GeGa2Te4 (R3m)

GeGa2Te4 was derived from GeBi2Te4 (R3m; itself made from GeSb2Te4 by substitution) by replacing Bi by Ga.

rev-vdW-DF2: plane-wave DFT (VASP), gave the structure

Computing times, on virtual CPUs of a shared server
Method | k-points | One run
rev-vdW-DF2 (VASP) | 10×10×10 | 2.8 min on 4 CPUs
r2SCAN (VASP) | 10×10×10 | 5.4 min on 6 CPUs
One run is the wall time to compute the 7-atom cell from scratch, at fixed geometry with those k-points, plus any analysis of its bands, orbitals and charges, which differs between methods.

The density of states is a broadened average over interpolated bands, and can be 20% or more from the value at the Fermi level itself. The orbitals' densities at the program's own Fermi level add up to more than the rev-vdW-DF2 density of states. Two such values in three are over 10% too low, and some by half.

The crystal is trigonal (R3m). Its primitive cell in JSON:
{"lattice_angstrom": [[-4.0743, 0.0, 0.0], [2.0371, -3.5284, 0.0], [2.0371, 1.1761, 13.1962]], "species": ["Ge", "Te", "Te", "Te", "Te", "Ga", "Ga"], "fractional": [[0.1476, 0.5738, 0.7214], [0.7379, 0.8689, 0.6068], [0.2554, 0.1277, 0.3831], [0.4198, 0.7099, 0.1297], [0.5885, 0.2942, 0.8827], [0.8511, 0.4256, 0.2767], [0.9997, 0.9999, 0.9996]]}

Method | Formation energy (eV/atom) | Volume per atom (Å³) | Density of states at E_F (states/eV per atom)
rev-vdW-DF2 | −0.170 | 27.10 | 0.26

It has no band gap in rev-vdW-DF2, and the states at the Fermi level are mainly Te p.